Relaxed structures: Sc2Sb2S3Te3

Sheets with different numbers of (100) layers were taken from layered Sc2Sb2S3Te3, stacked as in the bulk. Indices refer to the conventional cell of the ordered crystal (Cm). Each sheet stands free in vacuum, and its atoms and in-plane lattice relaxed.

A sheet of Sc2Sb2S3Te3 (Cm), 1 layer, relaxed in PBE+D3(BJ) (VASP):
10
Lattice="7.0296 0 0 0 3.9287 0 0 0 20.2537" pbc="T T F"
Te 4.535 0 6.53
S 1.197 1.964 6.987
Sb 5.926 1.964 8.103
Sc 2.046 0 8.375
Te 3.473 1.964 9.977
S 0.228 0 10.211
Sc 1.222 1.964 11.734
Sb 4.671 0 12.138
S 2.31 0 13.064
Te 6.023 1.964 13.761

A sheet of Sc2Sb2S3Te3 (Cm), 2 layers, relaxed in PBE+D3(BJ) (VASP):
20
Lattice="7.0238 0 0 0 3.926 0 0 0 29.9267" pbc="T T F"
Te 4.537 0 6.518
S 1.205 1.963 6.979
Sb 5.927 1.963 8.092
Sc 2.054 0 8.368
Te 3.48 1.963 9.971
S 0.233 0 10.206
Sc 1.23 1.963 11.721
Sb 4.701 0 12.123
S 2.323 0 13.053
Te 6.047 1.963 13.742
Te 2.955 1.963 16.181
S 6.684 0 16.687
Sb 4.343 0 17.758
Sc 0.495 1.963 18.079
Te 1.934 0 19.663
S 5.702 1.963 19.903
Sc 6.697 0 21.417
Sb 3.127 1.963 21.829
S 0.765 1.963 22.749
Te 4.478 0 23.452
